Relaxed structures: Al2B3N5

Biaxial strain was applied to Al2B3N5 in the (001) plane. Positive strain is tensile. Indices refer to the conventional cell of the ordered crystal (Cm). The atoms and the rest of the lattice relaxed, so that the only stress is the imposed one.

Al2B3N5 (Cm), relaxed in PBE (GPAW):
{"group": "Cm", "cell": {"a": 5.78, "b": 2.671, "c": 11.609, "beta": 91.83}, "sites": [["Al", "2a", 0.1938, 0.5, 0.1917], ["Al", "2a", 0.4558, 0, 0.7842], ["B", "2a", 0.2273, 0, 0.4084], ["B", "2a", 0.2508, 0.5, 0.5949], ["B", "2a", 0.4896, 0.5, 0.0025], ["N", "2a", 0.0026, 0, 0.1311], ["N", "2a", 0.2189, 0.5, 0.3512], ["N", "2a", 0.2424, 0, 0.5363], ["N", "2a", 0.2648, 0.5, 0.7234], ["N", "2a", 0.4811, 0, 0.9438]]}

Al2B3N5 (Cm), -1.5% biaxial strain in the (001) plane, relaxed in PBE (GPAW):
{"group": "Cm", "cell": {"a": 5.693, "b": 2.631, "c": 11.655, "beta": 91.73}, "sites": [["Al", "2a", 0.1949, 0.5, 0.1924], ["Al", "2a", 0.4567, 0, 0.7848], ["B", "2a", 0.2272, 0, 0.4087], ["B", "2a", 0.2506, 0.5, 0.595], ["B", "2a", 0.4895, 0.5, 0.0026], ["N", "2a", 0.0022, 0, 0.1306], ["N", "2a", 0.2188, 0.5, 0.3511], ["N", "2a", 0.2421, 0, 0.536], ["N", "2a", 0.2642, 0.5, 0.7228], ["N", "2a", 0.4809, 0, 0.9436]]}

Al2B3N5 (Cm), -3% biaxial strain in the (001) plane, relaxed in PBE (GPAW):
{"group": "Cm", "cell": {"a": 5.607, "b": 2.591, "c": 11.702, "beta": 91.58}, "sites": [["Al", "2a", 0.1957, 0.5, 0.1931], ["Al", "2a", 0.4576, 0, 0.7854], ["B", "2a", 0.2269, 0, 0.4091], ["B", "2a", 0.2506, 0.5, 0.595], ["B", "2a", 0.4896, 0.5, 0.0027], ["N", "2a", 0.0019, 0, 0.13], ["N", "2a", 0.2184, 0.5, 0.3509], ["N", "2a", 0.2416, 0, 0.5357], ["N", "2a", 0.264, 0.5, 0.7222], ["N", "2a", 0.4808, 0, 0.9434]]}

Al2B3N5 (Cm), -4.5% biaxial strain in the (001) plane, relaxed in PBE (GPAW):
{"group": "Cm", "cell": {"a": 5.52, "b": 2.551, "c": 11.747, "beta": 91.1}, "sites": [["Al", "2a", 0.1949, 0.5, 0.1939], ["Al", "2a", 0.4591, 0, 0.7861], ["B", "2a", 0.2262, 0, 0.4095], ["B", "2a", 0.2523, 0.5, 0.5951], ["B", "2a", 0.4896, 0.5, 0.0029], ["N", "2a", 0.0011, 0, 0.1294], ["N", "2a", 0.2161, 0.5, 0.3508], ["N", "2a", 0.2421, 0, 0.5354], ["N", "2a", 0.2654, 0.5, 0.7215], ["N", "2a", 0.4803, 0, 0.9431]]}

Al2B3N5 (Cm), -4.5% biaxial strain in the (001) plane, other dimensions held, relaxed in PBE (GPAW):
{"group": "Cm", "cell": {"a": 5.52, "b": 2.551, "c": 11.609, "beta": 91.77}, "sites": [["Al", "2a", 0.1968, 0.5, 0.1934], ["Al", "2a", 0.4588, 0, 0.7858], ["B", "2a", 0.227, 0, 0.4091], ["B", "2a", 0.2497, 0.5, 0.5952], ["B", "2a", 0.4892, 0.5, 0.0028], ["N", "2a", 0.0011, 0, 0.1299], ["N", "2a", 0.219, 0.5, 0.3505], ["N", "2a", 0.2409, 0, 0.5356], ["N", "2a", 0.2632, 0.5, 0.7222], ["N", "2a", 0.4813, 0, 0.9431]]}
